GdYO2F2 (C2/m)

GdYO2F2 was derived from ErOF (R-3m) by replacing Er by Gd, then replacing 50% of the Gd by Y in an ordered pattern.

We optimised the atoms and lattice with plane-wave PBEsol, keeping the symmetry. For comparison we relaxed it with the hybrid HSE06 and the machine-learned potential SevenNet-0.

Computing times, on virtual CPUs of a shared AMD EPYC server
Method | k-points | One run
PBEsol | 7×4×7 | 2.3 min on 1 CPU
r2SCAN | 7×4×7 | 2.1 min on 1 CPU
r2SCANh | 4×3×4 | 2.5 min on 4 CPUs
HSE06 | 4×3×4 | 2.4 min on 2 CPUs
SevenNet-0 | n/a | under 1 s on 1 CPU
One run is the wall time to compute the 12-atom cell from scratch, at fixed geometry with those k-points, plus any analysis of its bands, orbitals and charges, which differs between methods. Semilocal runs correct the energies, forces and stresses of r2SCANh and HSE06 for a coarse k-mesh, and a single run's time leaves them out.

PBEsol: Without U the 4f levels lie too near the Fermi level. HSE06: An open 4f shell can settle in one of several states, which need not be the lowest. The HSE06 k-mesh is coarse, which can put its gap about 0.05 eV off. Bulk GdYO2F2 was computed with parallel spins. At its relaxed geometry under PBEsol, the lower of two antiparallel starts ends within 15 meV per magnetic atom, so the true order is left open. A review of the runs doubts the band gap from r2SCANh, as the step to a band edge, which was taken from another method's bands, may not hold here.

data_GdYO2F2
_symmetry_space_group_name_H-M 'C2/m'
_symmetry_Int_Tables_number 12
_cell_length_a 12.855
_cell_length_b 3.805
_cell_length_c 6.59
_cell_angle_alpha 90
_cell_angle_beta 99.82
_cell_angle_gamma 90
loop_
_atom_site_label
_atom_site_fract_x
_atom_site_fract_y
_atom_site_fract_z
O1 0.0674 0 0.1919
O2 0.4331 0 0.3138
F1 0.1955 0 0.5607
F2 0.6942 0 0.0694
Gd1 0.1117 0 0.8698
Y1 0.6119 0 0.3713

At 0 K, PBEsol finds no imaginary vibration at the zone centre.

Property | Method and value
Band gap (eV) | PBEsol gives 3.64, HSE06 gives 6.40
Formation energy (eV/atom) | PBEsol gives −3.903, HSE06 gives −4.003, SevenNet-0 gives −3.837
Spin moment per atom (μB) | PBEsol gives 1.17, HSE06 gives 1.17
Volume per atom (Å³) | PBEsol gives 13.23, HSE06 gives 13.49, SevenNet-0 gives 13.85
Bulk modulus (GPa) | PBEsol gives 140, SevenNet-0 gives 119

In PBEsol the valence edge is mainly O p; the conduction edge is mainly Gd f.